Relaxed structures: CrMn2Ni

Films of CrMn2Ni with (110) faces were cut to different thicknesses. Each has the bulk's composition, and bare surfaces. The in-plane lattice was held at the bulk's, and all atoms relaxed.

The (110) surface of CrMn2Ni (P4/mmm), 4.1 Å film, spin-polarized, relaxed in PBEsol (doubtful):
8
Lattice="5.4243 0 0 0 4.0899 0 0 0 15.0452" pbc="T T F"
Mn 1.339 0 6.441
Mn 4.085 0 6.441
Cr 0 2.045 6.593
Ni 2.712 2.045 6.659
Ni 2.712 0 8.386
Cr 0 0 8.452
Mn 1.339 2.045 8.604
Mn 4.085 2.045 8.604

The (110) surface of CrMn2Ni (P4/mmm), 6.1 Å film, spin-polarized, relaxed in PBEsol (doubtful):
12
Lattice="5.4243 0 0 0 4.0899 0 0 0 17.0903" pbc="T T F"
Mn 1.341 0 6.443
Mn 4.083 0 6.443
Cr 0 2.045 6.58
Ni 2.712 2.045 6.623
Cr 0 0 8.545
Ni 2.712 0 8.545
Mn 1.327 2.045 8.545
Mn 4.098 2.045 8.545
Cr 0 2.045 10.51
Ni 2.712 2.045 10.467
Mn 1.341 0 10.647
Mn 4.083 0 10.647

The (110) surface of CrMn2Ni (P4/mmm), 8.2 Å film, spin-polarized, relaxed in PBEsol (doubtful):
16
Lattice="5.4243 0 0 0 4.0899 0 0 0 19.1355" pbc="T T F"
Mn 1.335 0 6.41
Mn 4.089 0 6.41
Cr 0 2.045 6.596
Ni 2.712 2.045 6.622
Cr 0 0 8.537
Ni 2.712 0 8.474
Mn 1.337 2.045 8.561
Mn 4.087 2.045 8.561
Mn 1.337 0 10.574
Mn 4.087 0 10.574
Cr 0 2.045 10.598
Ni 2.712 2.045 10.662
Cr 0 0 12.539
Ni 2.712 0 12.513
Mn 1.335 2.045 12.726
Mn 4.089 2.045 12.726
